Relaxed structures: Ti2ZrS6

In Ti2ZrS6, one Zr atom in 4 was replaced by Sc, V or Bi. All runs used one cell of 36 atoms, in which the atoms and the lattice relaxed.

Ti2ZrS6 (P-3m1), relaxed in PBE+D3(BJ) (GPAW):
{"group": "P-3m1", "cell": {"a": 3.465, "c": 16.656}, "sites": [["S", "2d", "1/3", "2/3", 0.2534], ["S", "2d", "1/3", "2/3", 0.5801], ["S", "2d", "1/3", "2/3", 0.9078], ["Ti", "2c", 0, 0, 0.3366], ["Zr", "1a", 0, 0, 0]]}

Sc substituting for Zr in Ti2ZrS6 (P-3m1), 1 in 4, relaxed in PBE+D3(BJ) (GPAW):
{"group": "P-3m1", "cell": {"a": 6.921, "c": 16.461}, "sites": [["S", "2d", "1/3", "2/3", 0.2519], ["S", "2d", "1/3", "2/3", 0.5798], ["S", "2d", "1/3", "2/3", 0.9062], ["S", "6i", 0.1665, 0.3329, 0.748], ["S", "6i", 0.1666, 0.3332, 0.0926], ["S", "6i", 0.1668, 0.3336, 0.4203], ["Sc", "1a", 0, 0, 0], ["Ti", "2c", 0, 0, 0.3361], ["Ti", "6i", 0, 0.5, 0.6644], ["Zr", "3e", 0, 0.5, 0]]}

V substituting for Zr in Ti2ZrS6 (P-3m1), 1 in 4, spin-polarized, relaxed in PBE+D3(BJ) (GPAW):
{"group": "P-3m1", "cell": {"a": 6.838, "c": 16.612}, "sites": [["S", "2d", "1/3", "2/3", 0.2501], ["S", "2d", "1/3", "2/3", 0.5804], ["S", "2d", "1/3", "2/3", 0.9062], ["S", "6i", 0.1574, 0.3148, 0.0899], ["S", "6i", 0.1661, 0.3322, 0.7489], ["S", "6i", 0.1671, 0.3342, 0.4202], ["Ti", "2c", 0, 0, 0.3362], ["Ti", "6i", 0.0001, 0.5001, 0.3352], ["V", "1a", 0, 0, 0], ["Zr", "3e", 0, 0.5, 0]]}

Bi substituting for Zr in Ti2ZrS6 (P-3m1), 1 in 4, spin-polarized, relaxed in PBE+D3(BJ) (GPAW) (doubtful):
{"group": "P-3m1", "cell": {"a": 6.992, "c": 16.634}, "sites": [["Bi", "1a", 0, 0, 0], ["S", "2d", "1/3", "2/3", 0.2551], ["S", "2d", "1/3", "2/3", 0.5798], ["S", "2d", "1/3", "2/3", 0.9082], ["S", "6i", 0.1667, 0.3334, 0.7448], ["S", "6i", 0.1668, 0.3335, 0.4201], ["S", "6i", 0.176, 0.3519, 0.0953], ["Ti", "2c", 0, 0, 0.3379], ["Ti", "6i", 0.0008, 0.5004, 0.6628], ["Zr", "3e", 0, 0.5, 0]]}
